Relaxed structures: FeSi

One point defect at a time was put into FeSi: Si vacancy; Si-on-Fe antisite. The perfect cell has 32 atoms. Its lattice was held, and the atoms relaxed.

A neutral Si vacancy in FeSi (P213), 32-atom cell, spin-polarized, relaxed in PBE (VASP):
{"group": "R3", "cell": {"a": 12.58, "c": 7.704}, "sites": [["Fe", "3a", 0, 0, 0.6405], ["Fe", "9b", 0.0001, 0.4994, 0.6379], ["Fe", "9b", 0.0443, 0.703, 0.4556], ["Fe", "9b", 0.0474, 0.2068, 0.454], ["Fe", "9b", 0.1253, 0.0092, 0.1236], ["Fe", "9b", 0.1587, 0.4539, 0.4546], ["Si", "9b", 0.0215, 0.3865, 0.8867], ["Si", "9b", 0.0227, 0.8865, 0.8831], ["Si", "9b", 0.0306, 0.8132, 0.2238], ["Si", "9b", 0.1664, 0.8325, 0.6753], ["Si", "9b", 0.1908, 0.1401, 0.5449]]}

A neutral Si-on-Fe antisite in FeSi (P213), 32-atom cell, spin-polarized, relaxed in PBE (VASP):
{"group": "R3", "cell": {"a": 12.58, "c": 7.704}, "sites": [["Fe", "9b", 0.0466, 0.1993, 0.4521], ["Fe", "9b", 0.0472, 0.7016, 0.451], ["Fe", "9b", 0.1304, 0.0082, 0.1217], ["Fe", "9b", 0.164, 0.3356, 0.9693], ["Fe", "9b", 0.168, 0.4659, 0.4501], ["Si", "3a", 0, 0, 0.3382], ["Si", "3a", 0, 0, 0.6586], ["Si", "9b", 0.0003, 0.4985, 0.3369], ["Si", "9b", 0.0186, 0.3842, 0.8872], ["Si", "9b", 0.0225, 0.8779, 0.9018], ["Si", "9b", 0.0293, 0.8102, 0.2211], ["Si", "9b", 0.1834, 0.7222, 0.2099]]}
